Relaxed structures: Zr6IrTe2

In Zr6IrTe2, one Zr atom in 18 (14-fold site) was replaced by Ti, Hf or W. All runs used one cell of 27 atoms, in which the atoms and the lattice relaxed.

Zr6IrTe2 (P31m), relaxed in r2SCAN:
{"group": "P31m", "cell": {"a": 7.822, "c": 3.702}, "sites": [["Ir", "1a", 0, 0, 0.9995], ["Te", "2b", "1/3", "2/3", 0.5], ["Zr", "3c", 0, 0.2473, 0.5], ["Zr", "3c", 0, 0.5922, 0.0002]]}

Zr6IrTe2 (P31m), relaxed in PBEsol:
{"group": "P31m", "cell": {"a": 7.755, "c": 3.647}, "sites": [["Ir", "1a", 0, 0, 0.0005], ["Te", "2b", "1/3", "2/3", 0.5001], ["Zr", "3c", 0, 0.406, 0.9999], ["Zr", "3c", 0, 0.7508, 0.4999]]}

Zr6IrTe2 (P31m), relaxed in HSE06:
{"group": "P31m", "cell": {"a": 7.785, "c": 3.682}, "sites": [["Ir", "1a", 0, 0, 0.0004], ["Te", "2b", "1/3", "2/3", 0.5001], ["Zr", "3c", 0, 0.408, 0.9998], ["Zr", "3c", 0, 0.7526, 0.5]]}

Ti substituting for Zr (14-fold site) in Zr6IrTe2 (P31m), 1 in 18, relaxed in r2SCAN:
27
Lattice="7.7913 0.0094 3.6955 -3.8877 6.7336 3.6958 -3.9038 -6.7428 3.6955" pbc="T T T"
Ir -0.036 0.063 0.065
Zr -0.98 -1.666 1.851
Zr 1.933 0.016 1.851
Ti -0.953 1.65 1.857
Ir -0.036 0.062 3.635
Zr -2.325 -4.005 3.705
Zr 1.58 -2.737 3.69
Zr -3.179 -0.01 3.694
Zr 4.631 0.011 3.705
Zr 1.598 2.748 3.694
Zr -2.296 3.977 3.702
Te 0.001 -4.489 5.541
Te -3.919 -2.3 5.542
Te 3.887 -2.246 5.541
Zr -0.972 -1.657 5.515
Zr 1.921 0.013 5.515
Zr -0.963 1.669 5.539
Te -3.901 2.23 5.547
Te 3.952 2.244 5.542
Te 0.019 4.493 5.547
Zr 1.588 -2.751 7.39
Zr -3.177 -0.02 7.384
Ir 0.012 -0.021 7.382
Zr 1.606 2.741 7.384
Zr -0.958 1.66 9.235
Zr -0.948 -1.663 9.265
Zr 1.914 -0.011 9.265

Ti substituting for Zr (14-fold site) in Zr6IrTe2 (P31m), 1 in 18, relaxed in PBEsol:
27
Lattice="7.7251 0.008 3.6415 -3.8559 6.6786 3.6421 -3.8695 -6.6861 3.6415" pbc="T T T"
Ir -0.035 0.061 0.065
Zr -0.978 -1.667 1.825
Zr 1.932 0.013 1.825
Ti -0.953 1.651 1.83
Zr 1.561 -2.705 3.636
Zr -3.14 -0.009 3.64
Ir -0.034 0.06 3.581
Zr 1.578 2.715 3.64
Zr -2.284 3.956 3.649
Zr -2.312 -3.982 3.651
Zr 4.604 0.012 3.651
Zr -0.971 -1.654 5.433
Zr 1.918 0.014 5.433
Te 0.002 -4.452 5.46
Te -3.887 -2.28 5.461
Te 3.855 -2.227 5.46
Zr -5.815 -0.019 5.49
Zr -0.962 1.666 5.457
Te -3.868 2.211 5.466
Te 3.918 2.226 5.461
Te 0.019 4.456 5.466
Zr 2.924 5.026 5.49
Zr 1.567 -2.715 7.282
Zr -3.138 -0.02 7.277
Ir 0.011 -0.019 7.274
Zr 1.586 2.708 7.277
Zr -0.957 1.658 9.102

Ti substituting for Zr (14-fold site) in Zr6IrTe2 (P31m), 1 in 18, relaxed in HSE06:
27
Lattice="7.7555 0.0113 3.6778 -3.8681 6.6998 3.6781 -3.8876 -6.7108 3.6778" pbc="T T T"
Ir -0.035 0.06 0.092
Zr -0.984 -1.671 1.842
Zr 1.94 0.017 1.842
Ti -0.96 1.663 1.844
Ir -0.037 0.064 3.587
Zr -2.312 -3.982 3.693
Zr 1.578 -2.733 3.669
Zr -3.172 -0.009 3.669
Zr 4.604 0.011 3.693
Zr 1.594 2.742 3.669
Zr -2.279 3.947 3.681
Te 0.007 -4.462 5.516
Te -3.897 -2.275 5.515
Te 3.861 -2.237 5.516
Zr -0.96 -1.64 5.474
Zr 1.901 0.011 5.474
Zr -0.954 1.652 5.497
Te -3.881 2.211 5.52
Te 3.919 2.238 5.515
Te 0.026 4.466 5.52
Zr -5.858 -0.021 5.557
Zr 2.947 5.062 5.557
Zr 1.58 -2.737 7.363
Zr -3.154 -0.018 7.352
Ir 0.012 -0.022 7.35
Zr 1.593 2.722 7.352
Zr -0.95 1.645 9.209

Hf substituting for Zr (14-fold site) in Zr6IrTe2 (P31m), 1 in 18, relaxed in r2SCAN:
27
Lattice="7.8181 0.0025 3.699 -3.907 6.767 3.6991 -3.9112 -6.7695 3.699" pbc="T T T"
Ir -0.002 0.004 0.007
Zr -0.974 -1.673 1.85
Zr 1.936 0.007 1.85
Hf -0.957 1.657 1.852
Zr -2.319 -4.008 3.703
Zr 1.593 -2.759 3.699
Zr -3.189 0 3.696
Ir -0.001 0.002 3.691
Zr 4.631 0.004 3.703
Zr 1.595 2.762 3.696
Zr -2.312 4.005 3.698
Te 0.001 -4.511 5.547
Te -3.915 -2.264 5.548
Te 3.906 -2.257 5.547
Zr -0.971 -1.673 5.549
Zr 1.935 0.004 5.549
Zr -0.967 1.675 5.537
Te -3.909 2.255 5.549
Te 3.918 2.258 5.548
Te 0.002 4.513 5.549
Zr 1.594 -2.76 7.4
Zr -3.188 -0.002 7.398
Ir -0.002 0.003 7.395
Zr 1.596 2.76 7.398
Zr -0.967 -1.674 9.247
Zr 1.933 0.001 9.247
Zr -0.966 1.673 9.258

Hf substituting for Zr (14-fold site) in Zr6IrTe2 (P31m), 1 in 18, relaxed in PBEsol:
27
Lattice="7.7533 0.0023 3.6439 -3.8746 6.711 3.6439 -3.8787 -6.7134 3.6439" pbc="T T T"
Ir -0.001 0.001 0.003
Zr -0.972 -1.671 1.822
Zr 1.933 0.006 1.822
Hf -0.956 1.656 1.824
Zr -2.305 -3.987 3.647
Zr 1.573 -2.725 3.644
Zr -3.148 0 3.642
Ir 0 0 3.638
Zr 4.605 0.003 3.647
Zr 1.574 2.726 3.642
Zr -2.3 3.984 3.642
Zr 2.909 -5.039 5.476
Te 0.001 -4.474 5.465
Te -3.881 -2.243 5.465
Te 3.874 -2.237 5.465
Zr -0.969 -1.672 5.468
Zr 1.932 0.004 5.468
Zr -0.966 1.673 5.456
Te -3.876 2.237 5.466
Te 3.883 2.239 5.465
Te 0.001 4.476 5.466
Zr 1.574 -2.726 7.29
Zr -3.148 -0.001 7.288
Ir -0.002 0.004 7.286
Zr 1.575 2.726 7.288
Zr -0.967 -1.673 9.109
Zr 1.932 0.001 9.109

Hf substituting for Zr (14-fold site) in Zr6IrTe2 (P31m), 1 in 18, relaxed in HSE06:
27
Lattice="7.7836 0.0012 3.6794 -3.8907 6.739 3.6793 -3.8928 -6.7402 3.6794" pbc="T T T"
Ir 0 0 0.006
Zr -0.97 -1.668 1.84
Zr 1.93 0.006 1.84
Hf -0.953 1.65 1.842
Zr -2.307 -3.99 3.683
Zr 1.587 -2.748 3.679
Zr -3.176 -0.001 3.678
Ir 0.002 -0.003 3.672
Zr 4.609 0.003 3.683
Zr 1.588 2.75 3.678
Zr -2.305 3.993 3.681
Te 0.003 -4.491 5.518
Te -3.896 -2.25 5.52
Te 3.888 -2.248 5.518
Zr -0.966 -1.666 5.52
Zr 1.926 0.003 5.52
Zr -0.962 1.667 5.504
Te -3.892 2.246 5.519
Te 3.897 2.249 5.52
Te 0.001 4.494 5.519
Zr 1.585 -2.745 7.36
Zr -3.171 0.001 7.358
Ir -0.002 0.004 7.356
Zr 1.585 2.746 7.358
Zr -0.963 -1.667 9.198
Zr 1.925 0.001 9.198
Zr -0.962 1.666 9.211

W substituting for Zr (14-fold site) in Zr6IrTe2 (P31m), 1 in 18, relaxed in r2SCAN:
27
Lattice="7.7393 -0.0063 3.7237 -3.8733 6.7088 3.7198 -3.8642 -6.7056 3.7237" pbc="T T T"
Ir -0.027 0.047 0.042
Zr -0.952 -1.654 1.861
Zr 1.908 -0.003 1.861
W -0.968 1.677 1.862
Zr 1.584 -2.744 3.723
Zr -3.103 0.071 3.682
Ir -0.039 0.067 3.673
Zr 1.49 2.723 3.682
Zr -2.245 3.888 3.68
Zr -2.372 -3.996 3.761
Zr 4.647 0.056 3.761
Te -0.014 -4.471 5.591
Te -3.859 -2.235 5.569
Te 3.879 -2.223 5.591
Zr -0.945 -1.654 5.552
Zr -5.832 -0.027 5.616
Zr 1.905 -0.009 5.552
Zr -0.957 1.658 5.633
Te -3.892 2.23 5.59
Te 3.865 2.225 5.569
Te 0.015 4.486 5.59
Zr 2.94 5.037 5.616
Ir 0.03 -0.052 7.446
Zr -3.153 0.002 7.444
Zr 1.575 2.731 7.444
Zr 1.625 -2.815 7.491
Zr -0.957 1.657 9.262

W substituting for Zr (14-fold site) in Zr6IrTe2 (P31m), 1 in 18, relaxed in PBEsol:
27
Lattice="7.6724 -0.0088 3.6738 -3.8418 6.6542 3.6697 -3.8286 -6.6488 3.6738" pbc="T T T"
Ir -0.027 0.046 0.031
Zr -0.947 -1.646 1.839
Zr 1.899 -0.003 1.839
W -0.959 1.66 1.842
Zr -3.07 0.067 3.64
Ir -0.033 0.058 3.64
Zr 1.476 2.692 3.64
Zr -2.242 3.883 3.641
Zr -2.355 -3.973 3.707
Zr 1.565 -2.71 3.676
Zr 4.618 0.053 3.707
Te -0.014 -4.438 5.515
Te -3.835 -2.229 5.495
Te 3.85 -2.207 5.515
Zr -0.949 -1.657 5.485
Zr -5.767 -0.025 5.531
Zr 1.909 -0.006 5.485
Te -3.861 2.217 5.516
Te 3.848 2.207 5.495
Te 0.011 4.452 5.516
Zr 2.905 4.982 5.531
Zr -0.958 1.659 5.554
Zr -3.122 -0.002 7.341
Ir 0.027 -0.047 7.34
Zr 1.562 2.703 7.341
Zr 1.602 -2.775 7.375
Zr -0.955 1.654 9.134

W substituting for Zr (14-fold site) in Zr6IrTe2 (P31m), 1 in 18, relaxed in HSE06:
27
Lattice="7.7001 -0.0062 3.7088 -3.8545 6.6762 3.7068 -3.8446 -6.6716 3.7088" pbc="T T T"
Ir -0.024 0.042 0.04
W -0.967 1.676 1.849
Zr -0.949 -1.648 1.851
Zr 1.902 -0.003 1.851
Zr -2.357 -3.969 3.746
Zr 1.578 -2.733 3.71
Zr -3.095 0.068 3.668
Ir -0.039 0.068 3.652
Zr 4.616 0.057 3.746
Zr 1.489 2.714 3.668
Zr -2.231 3.864 3.665
Te -3.839 -2.224 5.548
Zr -0.938 -1.642 5.529
Zr 1.891 -0.008 5.529
Te 3.846 2.212 5.548
Te -0.014 -4.445 5.57
Te 3.857 -2.21 5.57
Zr -5.802 -0.026 5.599
Zr -0.95 1.646 5.616
Te -3.87 2.218 5.568
Te 0.014 4.46 5.568
Zr 2.923 5.012 5.599
Ir 0.029 -0.05 7.423
Zr -3.143 0.002 7.417
Zr 1.57 2.723 7.417
Zr 1.615 -2.798 7.462
Zr -0.953 1.651 9.228
